Relaxed structures from a DFT study of Ni on Zr's site in ZrO2 (P21/c)

They can include metastable forms and reference structures, such as a clean host or a free molecule. Learned potentials proposed many of the starting structures, and made any amorphous part.

A periodic cell (NiO48Zr23, charge -2, atomic moments summing to 2 μB), relaxed in r2SCAN:
72
Lattice="6.0144 -5.2253 -5.2696 6.0144 5.2253 -5.2696 3.4302 0 10.5104" pbc="T T T"
O 8.514 0.866 -7.069
Zr 10.289 -0.214 -6.818
Zr 7.33 2.432 -6.364
Zr 7.339 -2.889 -6.336
O 9.07 -1.75 -6.086
O 10.93 1.254 -5.387
O 11.396 -1.281 -5.156
O 6.237 3.978 -5.208
O 6.257 -1.244 -5.149
O 8.037 -3.503 -4.441
O 8.086 1.756 -4.449
Zr 9.742 -2.438 -4.184
Zr 9.824 2.856 -4.167
Zr 12.048 0.209 -3.753
Zr 6.907 0.232 -3.75
O 8.642 -0.857 -3.457
O 5.342 1.346 -2.764
O 10.475 1.348 -2.761
O 5.307 -3.887 -2.728
O 5.851 -1.348 -2.527
O 10.957 -1.344 -2.523
O 5.826 3.86 -2.509
O 7.702 -4.343 -1.752
O 2.535 0.858 -1.838
O 7.664 0.874 -1.819
O 12.797 0.87 -1.846
Zr 4.258 -0.236 -1.549
Zr 9.397 -0.219 -1.536
Zr 14.582 -0.19 -1.541
Zr 6.481 -2.863 -1.139
Zr 6.47 2.403 -1.116
O 3.081 -1.756 -0.836
O 8.221 -1.74 -0.828
O 8.218 3.476 -0.825
O 4.909 1.261 -0.134
O 10.057 1.269 -0.126
O 5.402 -1.266 0.098
O 10.543 -1.262 0.111
O 7.231 -3.482 0.819
O 7.24 1.738 0.807
O 12.383 1.738 0.803
Zr 8.974 -2.402 1.088
Zr 8.969 2.846 1.088
Zr 6.053 0.22 1.508
Zr 11.204 0.224 1.53
O 2.696 -0.886 1.824
O 7.791 -0.872 1.798
O 12.92 -0.881 1.803
Ni 1.021 0.146 1.767
O 7.775 4.348 1.8
O 9.668 -3.907 2.442
O 4.492 1.339 2.496
O 9.623 1.354 2.501
O 10.098 -1.36 2.741
O 5.011 -1.349 2.739
O 10.129 3.885 2.7
O 6.824 0.897 3.419
Zr 3.386 -0.225 3.706
Zr 8.541 -0.229 3.729
Zr 5.637 2.403 4.143
Zr 5.632 -2.835 4.152
O 7.318 -1.695 4.439
O 7.33 3.533 4.435
O 9.05 -3.817 4.955
O 4.075 1.279 5.118
O 9.196 1.28 5.122
O 4.527 -1.264 5.358
O 6.416 1.744 6.045
Zr 8.171 -2.463 6.347
Zr 8.164 2.904 6.332
Zr 5.242 0.222 6.746
O 6.952 -0.897 7.053

A periodic cell (NiO48Zr23), relaxed in r2SCAN:
72
Lattice="6.0144 -5.2253 -5.2696 6.0144 5.2253 -5.2696 3.4302 0 10.5104" pbc="T T T"
O 8.568 0.903 -7.074
Zr 10.265 -0.244 -6.782
Zr 7.31 -2.885 -6.36
Zr 7.365 2.424 -6.37
O 9.046 -1.774 -6.022
O 10.922 1.281 -5.435
O 11.381 -1.293 -5.166
O 6.252 -1.214 -5.148
O 6.278 4.159 -5.06
O 7.976 -3.627 -4.37
O 8.102 1.754 -4.449
Zr 9.816 2.849 -4.178
Zr 9.747 -2.463 -4.142
Zr 12.063 0.203 -3.773
Zr 6.917 0.242 -3.737
O 8.627 -0.886 -3.452
O 5.479 -3.985 -2.849
O 10.482 1.339 -2.791
O 5.364 1.409 -2.734
O 5.817 -1.361 -2.523
O 10.964 -1.359 -2.538
O 5.966 3.951 -2.525
O 7.675 -4.395 -1.862
O 12.806 0.896 -1.884
O 2.538 0.882 -1.83
O 7.678 0.865 -1.816
Zr 4.253 -0.212 -1.534
Zr 9.417 -0.219 -1.544
Zr 14.58 -0.149 -1.541
Zr 6.489 -2.83 -1.149
Zr 6.52 2.399 -1.084
O 8.236 -1.765 -0.852
O 3.075 -1.724 -0.803
O 8.242 3.494 -0.801
O 4.92 1.263 -0.108
O 10.079 1.269 -0.133
O 5.412 -1.282 0.102
O 10.558 -1.264 0.106
O 7.275 -3.544 0.728
O 7.272 1.72 0.796
O 12.418 1.708 0.787
Zr 8.986 -2.403 1.076
Zr 8.988 2.851 1.115
Zr 6.067 0.221 1.504
Zr 11.218 0.217 1.52
O 7.779 -0.909 1.809
O 2.615 -0.847 1.842
Ni 1.01 0.107 1.831
O 7.772 4.335 1.813
O 12.937 -0.916 1.869
O 9.679 -3.902 2.426
O 4.496 1.324 2.51
O 9.664 1.338 2.498
O 10.109 -1.359 2.741
O 4.938 -1.345 2.732
O 10.116 3.886 2.759
O 6.846 0.917 3.396
Zr 3.441 -0.229 3.75
Zr 8.551 -0.214 3.725
Zr 5.671 2.408 4.145
Zr 5.636 -2.84 4.153
O 7.294 -1.657 4.457
O 7.397 3.54 4.455
O 9.031 -3.751 4.908
O 4.091 1.279 5.104
O 9.219 1.335 5.124
O 4.546 -1.268 5.388
O 6.436 1.751 6.038
Zr 8.163 -2.433 6.313
Zr 8.184 2.918 6.34
Zr 5.266 0.236 6.754
O 6.948 -0.896 7.079

A periodic cell (NiO48Zr23, atomic moments summing to 1.9 μB), relaxed in r2SCAN:
72
Lattice="6.0144 -5.2253 -5.2696 6.0144 5.2253 -5.2696 3.4302 0 10.5104" pbc="T T T"
O 8.56 0.935 -7.1
Zr 10.259 -0.25 -6.801
Zr 7.315 -2.865 -6.378
Zr 7.342 2.431 -6.365
O 9.046 -1.738 -6.04
O 10.914 1.289 -5.432
O 6.242 -1.223 -5.155
O 11.379 -1.281 -5.139
O 6.265 4.115 -5.074
O 8.11 1.733 -4.455
O 7.998 -3.554 -4.429
Zr 9.778 -2.423 -4.152
Zr 9.832 2.806 -4.199
Zr 12.072 0.2 -3.766
Zr 6.905 0.228 -3.745
O 8.618 -0.898 -3.438
O 5.49 -4 -2.846
O 5.348 1.334 -2.755
O 10.483 1.328 -2.79
O 5.814 -1.384 -2.533
O 10.962 -1.362 -2.529
O 5.812 3.845 -2.471
O 7.706 -4.361 -1.862
O 12.808 0.892 -1.877
O 2.54 0.888 -1.83
O 7.672 0.87 -1.822
Zr 4.25 -0.223 -1.546
Zr 9.404 -0.222 -1.54
Zr 14.582 -0.16 -1.529
Zr 6.488 -2.838 -1.154
Zr 6.483 2.383 -1.102
O 3.052 -1.707 -0.776
O 8.217 -1.75 -0.837
O 8.215 3.499 -0.821
O 4.903 1.26 -0.119
O 10.066 1.274 -0.136
O 5.403 -1.284 0.095
O 10.542 -1.264 0.104
O 7.265 -3.54 0.736
O 7.25 1.726 0.804
O 12.409 1.71 0.771
Zr 8.976 -2.398 1.08
Zr 8.97 2.844 1.106
Zr 6.055 0.219 1.502
Zr 11.202 0.228 1.519
O 7.761 -0.909 1.813
O 12.899 -0.905 1.842
Ni 1.057 0.153 1.792
O 7.777 4.339 1.813
O 2.536 -0.884 1.861
O 9.674 -3.896 2.428
O 4.467 1.315 2.492
O 9.632 1.349 2.499
O 4.907 -1.353 2.714
O 10.092 -1.341 2.734
O 10.116 3.891 2.748
O 6.815 0.902 3.404
Zr 8.535 -0.21 3.725
Zr 3.436 -0.224 3.76
Zr 5.629 -2.843 4.147
Zr 5.663 2.41 4.153
O 7.289 -1.664 4.455
O 7.382 3.534 4.455
O 9.047 -3.762 4.914
O 4.081 1.277 5.109
O 9.213 1.324 5.125
O 4.531 -1.268 5.377
O 6.423 1.742 6.046
Zr 8.155 -2.448 6.31
Zr 8.162 2.906 6.362
Zr 5.249 0.225 6.759
O 6.928 -0.918 7.083

A periodic cell (NiO48Zr23, atomic moments summing to 3.7 μB), relaxed in r2SCAN:
72
Lattice="6.0144 -5.2253 -5.2696 6.0144 5.2253 -5.2696 3.4302 0 10.5104" pbc="T T T"
O 8.533 0.89 -7.091
Zr 10.275 -0.224 -6.817
Zr 7.32 -2.813 -6.413
Zr 7.342 2.412 -6.363
O 9.064 -1.757 -6.034
O 10.927 1.278 -5.409
O 6.271 -1.281 -5.148
O 11.414 -1.262 -5.14
O 6.265 4.001 -5.134
O 8.111 1.708 -4.458
O 8.084 -3.642 -4.441
Zr 9.908 -2.373 -4.154
Zr 9.801 2.859 -4.178
Zr 6.908 0.212 -3.749
Zr 12.085 0.244 -3.744
O 8.605 -0.978 -3.437
O 5.363 -3.935 -2.779
O 5.348 1.316 -2.762
O 10.49 1.347 -2.774
O 5.814 -1.363 -2.526
O 10.987 -1.331 -2.527
O 5.781 3.839 -2.487
O 7.692 -4.291 -1.918
O 2.516 0.884 -1.776
O 7.683 0.875 -1.847
O 12.84 0.902 -1.841
Zr 4.254 -0.223 -1.53
Zr 9.403 -0.222 -1.535
Zr 14.583 -0.213 -1.522
Zr 6.481 -2.847 -1.146
Zr 6.494 2.392 -1.13
O 3.067 -1.743 -0.82
O 8.206 -1.717 -0.817
O 8.207 3.507 -0.827
O 4.897 1.279 -0.124
O 10.058 1.275 -0.138
O 5.394 -1.262 0.104
O 10.544 -1.262 0.101
O 7.272 -3.522 0.751
O 7.239 1.737 0.8
O 12.39 1.737 0.789
Zr 8.969 -2.389 1.07
Zr 8.968 2.847 1.092
Ni 0.936 0.236 1.549
Zr 6.058 0.218 1.509
Zr 11.204 0.233 1.516
O 2.578 -0.851 1.792
O 7.77 -0.893 1.815
O 12.898 -0.901 1.82
O 7.781 4.345 1.824
O 9.645 -3.874 2.483
O 4.501 1.361 2.498
O 9.623 1.351 2.5
O 4.928 -1.332 2.731
O 10.104 -1.337 2.728
O 10.121 3.888 2.732
O 6.811 0.876 3.437
Zr 3.357 -0.197 3.689
Zr 8.533 -0.213 3.728
Zr 5.618 -2.822 4.146
Zr 5.644 2.397 4.168
O 7.355 -1.733 4.443
O 7.365 3.506 4.452
O 9.199 -3.911 5.106
O 4.055 1.276 5.121
O 9.204 1.275 5.133
O 4.527 -1.259 5.364
O 6.388 1.741 6.078
Zr 8.128 -2.431 6.354
Zr 8.148 2.879 6.368
Zr 5.206 0.214 6.765
O 6.924 -0.884 7.071

A periodic cell (NiO48Zr23, charge +2), relaxed in r2SCAN:
72
Lattice="6.0144 -5.2253 -5.2696 6.0144 5.2253 -5.2696 3.4302 0 10.5104" pbc="T T T"
O 8.559 0.895 -7.089
Zr 10.268 -0.209 -6.781
Zr 7.377 2.39 -6.366
O 9.098 -1.785 -5.956
O 10.923 1.309 -5.419
O 6.289 -1.237 -5.186
O 11.462 -1.226 -5.141
O 6.179 4.129 -4.981
O 7.158 -3.864 -4.595
O 8.125 1.708 -4.466
Zr 9.801 2.859 -4.185
Zr 10.031 -2.303 -4.128
Zr 6.941 0.206 -3.756
Zr 12.127 0.28 -3.746
O 8.65 -0.977 -3.438
O 5.331 -4.057 -2.835
O 10.539 1.362 -2.77
O 5.378 1.339 -2.739
O 5.801 -1.379 -2.536
O 11.052 -1.307 -2.529
O 5.905 3.864 -2.465
O 7.611 -4.366 -1.986
O 12.921 0.965 -1.865
O 2.553 0.944 -1.837
O 7.719 0.862 -1.849
Zr 4.241 -0.197 -1.529
Zr 9.437 -0.222 -1.546
Zr 14.568 -0.232 -1.547
Zr 6.478 -2.827 -1.156
Zr 6.557 2.343 -1.095
O 8.216 -1.741 -0.857
O 3.052 -1.711 -0.803
O 8.226 3.509 -0.798
O 4.907 1.301 -0.102
O 10.097 1.277 -0.139
O 5.393 -1.258 0.095
O 10.556 -1.264 0.08
O 7.298 -3.536 0.693
O 7.269 1.715 0.802
O 12.467 1.693 0.757
Zr 8.971 -2.379 1.043
Zr 8.991 2.838 1.105
Zr 6.057 0.207 1.512
Zr 11.236 0.234 1.489
O 2.524 -0.86 1.811
O 7.758 -0.914 1.819
Ni 0.804 -0.043 1.834
O 7.8 4.335 1.847
O 12.887 -0.979 1.908
O 9.655 -3.849 2.455
O 9.669 1.348 2.488
O 4.47 1.381 2.495
O 4.885 -1.307 2.724
O 10.114 -1.292 2.676
O 10.124 3.896 2.786
O 6.814 0.886 3.415
Zr 3.364 -0.209 3.715
Zr 8.538 -0.184 3.714
Zr 10.832 -2.712 3.956
Zr 5.631 -2.809 4.151
Zr 5.647 2.386 4.159
O 7.367 -1.704 4.468
O 7.388 3.502 4.458
O 9.344 -3.799 5.068
O 4.05 1.266 5.102
O 9.217 1.315 5.128
O 4.549 -1.277 5.383
O 6.392 1.719 6.04
Zr 8.12 -2.359 6.357
Zr 8.123 2.84 6.376
Zr 5.199 0.225 6.761
O 6.913 -0.89 7.09

A periodic cell (NiO48Zr23, charge +2, atomic moments summing to 1.9 μB), relaxed in r2SCAN:
72
Lattice="6.0144 -5.2253 -5.2696 6.0144 5.2253 -5.2696 3.4302 0 10.5104" pbc="T T T"
O 8.488 0.842 -7.035
Zr 10.255 -0.172 -6.796
Zr 7.375 2.402 -6.349
O 9.083 -1.811 -5.959
O 10.936 1.275 -5.341
O 6.288 -1.236 -5.189
O 11.46 -1.242 -5.157
O 6.274 4.071 -5.031
O 6.951 -3.778 -4.547
O 8.132 1.745 -4.426
Zr 9.884 2.78 -4.192
Zr 4.708 -2.362 -4.103
Zr 10.024 -2.303 -4.142
Zr 6.938 0.211 -3.751
Zr 12.141 0.261 -3.742
O 8.66 -0.959 -3.452
O 10.562 1.341 -2.744
O 5.371 1.361 -2.733
O 5.153 -3.846 -2.642
O 5.85 -1.314 -2.537
O 11.055 -1.319 -2.535
O 5.86 3.9 -2.498
O 7.631 -4.368 -2.074
O 12.954 0.976 -1.882
O 2.523 0.909 -1.78
O 7.716 0.87 -1.844
Zr 4.248 -0.202 -1.519
Zr 9.426 -0.226 -1.544
Zr 6.456 -2.847 -1.186
Zr 6.538 2.358 -1.11
O 8.23 -1.766 -0.88
O 8.225 3.522 -0.855
O 3.087 -1.74 -0.794
O 4.903 1.286 -0.099
O 10.09 1.281 -0.14
O 5.421 -1.277 0.093
O 10.554 -1.26 0.083
O 7.326 -3.588 0.643
O 7.268 1.716 0.775
O 12.439 1.714 0.782
Zr 8.962 -2.388 1.028
Zr 9.004 2.817 1.083
Zr 6.068 0.205 1.508
Zr 11.22 0.239 1.5
Ni 0.939 -0.146 1.746
O 2.589 -0.868 1.773
O 7.751 -0.931 1.82
O 7.803 4.307 1.837
O 12.894 -0.941 1.889
O 9.665 -3.864 2.439
O 4.459 1.369 2.484
O 9.645 1.353 2.489
O 4.902 -1.315 2.725
O 10.102 -1.307 2.681
O 10.139 3.883 2.761
O 6.817 0.904 3.404
Zr 3.403 -0.188 3.732
Zr 8.535 -0.191 3.726
Zr 8.569 4.974 3.686
Zr 10.806 -2.717 3.976
Zr 5.659 -2.809 4.168
Zr 5.662 2.399 4.162
O 7.346 -1.673 4.489
O 7.4 3.52 4.471
O 9.219 -3.801 5.032
O 4.08 1.272 5.097
O 9.22 1.315 5.141
O 4.542 -1.263 5.377
O 6.401 1.733 6.059
Zr 8.127 2.853 6.38
Zr 5.216 0.221 6.771
O 6.927 -0.877 7.107

A periodic cell (NiO48Zr23, charge -4), relaxed in r2SCAN:
72
Lattice="6.0144 -5.2253 -5.2696 6.0144 5.2253 -5.2696 3.4302 0 10.5104" pbc="T T T"
O 8.448 0.792 -7.053
Zr 10.31 -0.22 -6.837
Zr 7.344 -2.892 -6.402
Zr 7.319 2.419 -6.372
O 9.082 -1.759 -6.146
O 10.88 1.222 -5.32
O 6.171 3.85 -5.316
O 6.277 -1.281 -5.184
O 11.411 -1.304 -5.15
O 8.092 -3.44 -4.595
O 8.045 1.787 -4.422
Zr 9.767 -2.426 -4.201
Zr 9.806 2.868 -4.162
Zr 6.9 0.194 -3.774
Zr 12.053 0.22 -3.769
O 8.672 -0.825 -3.505
Ni 7.668 -4.177 -3.023
O 5.333 1.292 -2.802
O 10.45 1.345 -2.737
O 5.071 -3.789 -2.617
O 5.85 -1.331 -2.573
O 10.954 -1.34 -2.533
O 5.691 3.744 -2.481
O 2.537 0.833 -1.888
O 7.622 0.796 -1.805
O 12.775 0.815 -1.826
Zr 4.259 -0.26 -1.584
Zr 9.387 -0.234 -1.551
Zr 14.586 -0.22 -1.549
O 7.415 -4.668 -1.261
Zr 6.462 -2.886 -1.138
Zr 6.459 2.382 -1.146
O 3.08 -1.79 -0.873
O 8.295 3.313 -0.912
O 8.238 -1.791 -0.849
O 4.904 1.242 -0.168
O 10.051 1.237 -0.125
O 5.385 -1.266 0.064
O 10.542 -1.274 0.09
O 12.364 1.742 0.794
O 7.212 1.763 0.823
O 7.148 -3.359 0.959
Zr 8.956 -2.419 1.069
Zr 8.972 2.823 1.053
Zr 6.053 0.201 1.494
Zr 11.206 0.213 1.518
O 12.911 -0.869 1.742
O 7.835 -0.813 1.744
O 7.806 4.375 1.737
O 2.759 -0.822 1.777
O 9.662 -3.928 2.414
O 4.574 1.345 2.471
O 9.604 1.357 2.488
O 5.055 -1.372 2.721
O 10.092 -1.382 2.698
O 10.145 3.875 2.658
O 6.833 0.859 3.434
Zr 3.291 -0.228 3.649
Zr 8.54 -0.251 3.711
Zr 5.624 -2.845 4.129
Zr 5.625 2.385 4.121
O 7.339 -1.741 4.387
O 7.283 3.52 4.392
O 9.071 -3.857 4.943
O 9.184 1.216 5.113
O 4.053 1.269 5.091
O 4.536 -1.286 5.339
O 6.401 1.736 6.032
Zr 8.187 -2.507 6.335
Zr 8.161 2.889 6.315
Zr 5.232 0.19 6.705
O 6.956 -0.911 6.999

A periodic cell (NiO48Zr23, charge -3, atomic moments summing to 1 μB), relaxed in r2SCAN:
72
Lattice="6.0144 -5.2253 -5.2696 6.0144 5.2253 -5.2696 3.4302 0 10.5104" pbc="T T T"
O 8.523 0.852 -7.085
Zr 10.329 -0.223 -6.85
Zr 7.354 -2.89 -6.378
Zr 7.319 2.428 -6.376
O 9.086 -1.733 -6.14
O 10.879 1.261 -5.361
O 6.177 3.864 -5.314
O 6.26 -1.274 -5.174
O 11.41 -1.28 -5.169
O 8.077 -3.413 -4.535
O 8.042 1.796 -4.41
Zr 9.778 -2.406 -4.223
Zr 9.782 2.891 -4.15
Zr 6.902 0.196 -3.767
Zr 12.062 0.23 -3.783
O 8.665 -0.834 -3.494
Ni 7.296 -4.616 -3.24
O 5.337 1.277 -2.796
O 10.446 1.349 -2.756
O 5.366 -3.885 -2.719
O 5.854 -1.372 -2.551
O 10.965 -1.337 -2.55
O 5.721 3.735 -2.489
O 2.543 0.841 -1.871
O 7.624 0.78 -1.793
O 12.767 0.819 -1.832
Zr 4.261 -0.256 -1.58
Zr 9.402 -0.231 -1.555
Zr 14.58 -0.217 -1.556
O 7.487 -4.628 -1.231
Zr 6.471 -2.872 -1.092
Zr 6.464 2.368 -1.141
O 8.262 -1.837 -0.888
O 8.294 3.305 -0.915
O 3.074 -1.766 -0.843
O 4.901 1.245 -0.15
O 10.063 1.246 -0.126
O 5.394 -1.27 0.076
O 10.54 -1.267 0.091
O 12.386 1.744 0.791
O 7.197 1.774 0.836
O 7.144 -3.327 0.973
Zr 8.966 -2.409 1.084
Zr 8.964 2.819 1.061
Zr 6.028 0.213 1.513
Zr 11.217 0.22 1.517
O 12.929 -0.865 1.749
O 7.826 -0.799 1.735
O 7.809 4.386 1.731
O 2.728 -0.751 1.803
O 9.669 -3.915 2.423
O 4.472 1.352 2.501
O 9.621 1.356 2.491
O 5.023 -1.361 2.723
O 10.095 -1.365 2.713
O 10.144 3.875 2.657
O 6.801 0.867 3.424
Zr 3.297 -0.224 3.724
Zr 8.531 -0.237 3.703
Zr 5.625 -2.844 4.123
Zr 5.616 2.397 4.129
O 7.334 -1.729 4.392
O 7.286 3.519 4.395
O 9.062 -3.845 4.931
O 9.194 1.224 5.104
O 4.061 1.272 5.118
O 4.521 -1.27 5.332
O 6.408 1.734 6.031
Zr 8.191 -2.498 6.324
Zr 8.164 2.88 6.312
Zr 5.237 0.2 6.722
O 6.957 -0.921 7.018

A periodic cell (NiO48Zr23, charge -1, atomic moments summing to 1 μB), relaxed in r2SCAN:
72
Lattice="6.0144 -5.2253 -5.2696 6.0144 5.2253 -5.2696 3.4302 0 10.5104" pbc="T T T"
O 8.561 0.918 -7.087
Zr 10.286 -0.236 -6.801
Zr 7.35 2.432 -6.363
Zr 7.35 -2.881 -6.343
O 9.071 -1.73 -6.066
O 10.926 1.287 -5.425
O 11.4 -1.273 -5.146
O 6.253 -1.219 -5.148
O 6.263 4.089 -5.094
O 8.043 -3.506 -4.442
O 8.101 1.756 -4.446
Zr 9.75 -2.441 -4.169
Zr 9.816 2.86 -4.176
Zr 12.061 0.209 -3.76
Zr 6.92 0.234 -3.744
O 8.645 -0.861 -3.447
O 5.476 -3.992 -2.835
O 5.357 1.338 -2.757
O 10.485 1.351 -2.781
O 5.833 -1.381 -2.527
O 10.974 -1.341 -2.516
O 5.835 3.843 -2.477
O 12.812 0.892 -1.865
O 7.697 -4.377 -1.827
O 2.554 0.877 -1.842
O 7.676 0.868 -1.814
Zr 4.264 -0.227 -1.546
Zr 9.414 -0.217 -1.538
Zr 14.59 -0.165 -1.527
Zr 6.498 -2.847 -1.145
Zr 6.491 2.39 -1.096
O 8.233 -1.754 -0.839
O 3.072 -1.724 -0.804
O 8.23 3.489 -0.81
O 4.921 1.263 -0.123
O 10.076 1.272 -0.129
O 5.411 -1.272 0.1
O 10.552 -1.264 0.114
O 7.265 -3.521 0.763
O 7.262 1.729 0.811
O 12.415 1.717 0.785
Zr 8.988 -2.402 1.089
Zr 8.977 2.853 1.106
Zr 6.064 0.227 1.508
Zr 11.215 0.225 1.526
O 2.617 -0.851 1.838
O 7.781 -0.899 1.81
O 12.921 -0.897 1.833
Ni 1.017 0.109 1.84
O 7.779 4.345 1.817
O 9.684 -3.904 2.432
O 4.5 1.335 2.503
O 9.646 1.35 2.501
O 4.956 -1.343 2.731
O 10.106 -1.349 2.744
O 10.124 3.888 2.743
O 6.838 0.907 3.409
Zr 3.427 -0.228 3.736
Zr 8.55 -0.217 3.728
Zr 5.662 2.41 4.145
Zr 5.638 -2.838 4.153
O 7.306 -1.67 4.453
O 7.377 3.536 4.452
O 9.053 -3.769 4.921
O 4.084 1.277 5.108
O 9.216 1.317 5.121
O 4.541 -1.267 5.377
O 6.43 1.741 6.04
Zr 8.177 -2.453 6.318
Zr 8.173 2.906 6.353
Zr 5.26 0.227 6.753
O 6.949 -0.913 7.072

A periodic cell (NiO48Zr23, charge -1, atomic moments summing to 2.9 μB), relaxed in r2SCAN:
72
Lattice="6.0144 -5.2253 -5.2696 6.0144 5.2253 -5.2696 3.4302 0 10.5104" pbc="T T T"
O 8.538 0.888 -7.083
Zr 10.281 -0.226 -6.817
Zr 7.322 -2.874 -6.365
Zr 7.328 2.43 -6.365
O 9.056 -1.759 -6.06
O 10.919 1.271 -5.395
O 11.39 -1.278 -5.159
O 6.252 3.989 -5.193
O 6.254 -1.256 -5.147
O 8.096 1.738 -4.455
O 8.029 -3.549 -4.429
Zr 9.776 -2.422 -4.169
Zr 9.819 2.833 -4.176
Zr 12.06 0.211 -3.755
Zr 6.904 0.225 -3.745
O 8.627 -0.887 -3.447
O 5.375 -3.929 -2.753
O 10.478 1.341 -2.771
O 5.345 1.352 -2.76
O 5.834 -1.359 -2.523
O 10.957 -1.353 -2.532
O 5.841 3.876 -2.517
O 12.803 0.877 -1.853
O 7.729 -4.312 -1.797
O 2.532 0.868 -1.829
O 7.669 0.878 -1.827
Zr 4.254 -0.228 -1.543
Zr 9.397 -0.219 -1.536
Zr 14.583 -0.192 -1.542
Zr 6.487 -2.852 -1.135
Zr 6.478 2.405 -1.12
O 3.068 -1.736 -0.808
O 8.212 -1.725 -0.817
O 8.219 3.49 -0.826
O 4.905 1.264 -0.129
O 10.06 1.275 -0.131
O 5.39 -1.27 0.104
O 10.544 -1.26 0.107
O 7.243 -3.5 0.795
O 7.242 1.737 0.8
O 12.391 1.729 0.791
Zr 8.973 -2.393 1.086
Zr 8.972 2.844 1.088
Zr 6.056 0.225 1.503
Zr 11.207 0.227 1.527
Ni 1.066 0.201 1.699
O 7.777 -0.882 1.807
O 12.914 -0.897 1.821
O 7.775 4.343 1.802
O 2.591 -0.891 1.852
O 9.662 -3.896 2.453
O 4.481 1.329 2.493
O 9.627 1.351 2.502
O 10.095 -1.352 2.738
O 4.947 -1.349 2.723
O 10.126 3.885 2.704
O 6.815 0.892 3.418
Zr 3.404 -0.211 3.736
Zr 8.536 -0.224 3.73
Zr 5.627 -2.836 4.146
Zr 5.645 2.405 4.152
O 7.322 -1.706 4.439
O 7.341 3.532 4.441
O 9.08 -3.841 4.987
O 4.073 1.283 5.127
O 9.202 1.279 5.125
O 4.535 -1.261 5.361
O 6.419 1.742 6.047
Zr 8.16 -2.458 6.341
Zr 8.167 2.902 6.339
Zr 5.243 0.224 6.756
O 6.945 -0.902 7.062

A periodic cell (NiO48Zr23, charge +1, atomic moments summing to 1 μB), relaxed in r2SCAN:
72
Lattice="6.0144 -5.2253 -5.2696 6.0144 5.2253 -5.2696 3.4302 0 10.5104" pbc="T T T"
O 8.495 0.841 -7.05
Zr 10.273 -0.18 -6.796
Zr 7.38 2.395 -6.353
O 9.088 -1.801 -5.959
O 10.941 1.274 -5.356
O 6.286 -1.222 -5.19
O 11.459 -1.239 -5.131
O 6.246 4.088 -5.018
O 7.035 -3.765 -4.603
O 8.131 1.723 -4.45
Zr 9.843 2.844 -4.169
Zr 4.718 -2.368 -4.109
Zr 10.021 -2.302 -4.137
Zr 4.706 2.856 -4.12
Zr 6.939 0.216 -3.759
Zr 12.128 0.276 -3.737
O 8.654 -0.969 -3.442
O 5.171 -3.867 -2.677
O 5.371 1.326 -2.747
O 10.553 1.356 -2.743
O 5.851 -1.33 -2.536
O 11.046 -1.308 -2.524
O 5.831 3.848 -2.458
O 7.616 -4.367 -2.064
O 12.95 0.977 -1.872
O 2.538 0.915 -1.807
O 7.72 0.88 -1.849
Zr 14.582 -0.251 -1.56
Zr 4.249 -0.211 -1.524
Zr 9.423 -0.224 -1.54
Zr 6.455 -2.863 -1.186
Zr 6.53 2.36 -1.114
O 8.222 -1.755 -0.87
O 3.086 -1.748 -0.819
O 8.212 3.522 -0.812
O 4.9 1.292 -0.107
O 10.088 1.277 -0.135
O 5.415 -1.267 0.092
O 10.552 -1.263 0.086
O 7.323 -3.581 0.658
O 7.263 1.711 0.787
O 12.445 1.709 0.781
Zr 8.965 -2.392 1.028
Zr 8.988 2.829 1.092
Zr 6.064 0.205 1.512
Zr 11.223 0.24 1.501
Ni 0.891 -0.113 1.75
O 2.652 -0.871 1.784
O 7.757 -0.929 1.818
O 12.887 -0.946 1.885
O 7.791 4.311 1.856
O 9.67 -3.867 2.434
O 4.48 1.386 2.484
O 9.647 1.354 2.49
O 4.953 -1.312 2.747
O 10.101 -1.307 2.681
O 10.133 3.888 2.77
O 6.827 0.906 3.409
Zr 3.367 -0.216 3.681
Zr 8.538 -0.192 3.725
Zr 10.82 -2.729 3.971
Zr 5.654 -2.805 4.171
Zr 5.654 2.389 4.161
O 7.352 -1.677 4.488
O 7.387 3.522 4.477
O 9.239 -3.785 5.028
O 4.07 1.263 5.083
O 9.212 1.322 5.134
O 4.539 -1.275 5.383
O 6.399 1.728 6.054
Zr 5.212 0.217 6.754
O 6.928 -0.885 7.097

A periodic cell (NiO48Zr23, charge +1, atomic moments summing to 2.8 μB), relaxed in r2SCAN:
72
Lattice="6.0144 -5.2253 -5.2696 6.0144 5.2253 -5.2696 3.4302 0 10.5104" pbc="T T T"
O 8.49 0.835 -7.04
Zr 10.26 -0.171 -6.806
Zr 7.354 2.42 -6.349
O 9.078 -1.811 -5.961
O 10.941 1.276 -5.35
O 6.286 -1.244 -5.184
O 11.458 -1.237 -5.151
O 6.235 3.99 -5.156
O 6.973 -3.788 -4.591
O 8.126 1.74 -4.435
Zr 9.869 2.81 -4.187
Zr 4.72 -2.375 -4.101
Zr 10.023 -2.301 -4.146
Zr 6.936 0.213 -3.757
Zr 12.135 0.271 -3.732
O 8.649 -0.975 -3.44
O 5.193 -3.875 -2.663
O 5.372 1.346 -2.749
O 10.55 1.348 -2.747
O 5.854 -1.33 -2.53
O 11.04 -1.313 -2.535
O 5.837 3.876 -2.507
O 7.702 -4.3 -1.936
O 7.716 0.879 -1.851
O 12.936 0.946 -1.851
O 2.53 0.905 -1.792
Zr 4.254 -0.21 -1.524
Zr 9.423 -0.22 -1.538
Zr 6.489 -2.859 -1.168
Zr 6.528 2.362 -1.123
O 3.09 -1.75 -0.818
O 8.221 -1.718 -0.835
O 8.221 3.512 -0.85
O 4.899 1.295 -0.11
O 10.092 1.284 -0.139
O 5.408 -1.259 0.098
O 10.557 -1.255 0.089
O 7.295 -3.525 0.728
O 7.26 1.719 0.774
O 12.431 1.73 0.797
Zr 8.97 -2.377 1.048
Zr 8.999 2.821 1.069
Zr 6.067 0.206 1.51
Zr 11.228 0.242 1.506
O 2.623 -0.853 1.775
O 7.763 -0.907 1.826
Ni 0.953 -0.127 1.793
O 7.798 4.309 1.828
O 12.898 -0.937 1.869
O 9.67 -3.87 2.447
O 4.471 1.376 2.481
O 9.64 1.356 2.49
O 4.935 -1.32 2.728
O 10.105 -1.311 2.69
O 10.149 3.879 2.713
O 6.813 0.898 3.414
Zr 3.39 -0.185 3.725
Zr 8.535 -0.195 3.729
Zr 8.579 4.939 3.694
Zr 10.803 -2.738 3.985
Zr 5.663 -2.809 4.161
Zr 5.644 2.395 4.163
O 7.356 -1.689 4.483
O 7.34 3.523 4.454
O 9.199 -3.815 5.03
O 4.069 1.277 5.112
O 9.211 1.288 5.134
O 4.544 -1.259 5.362
O 6.406 1.727 6.051
Zr 8.14 2.858 6.345
Zr 5.22 0.221 6.761
O 6.94 -0.877 7.093
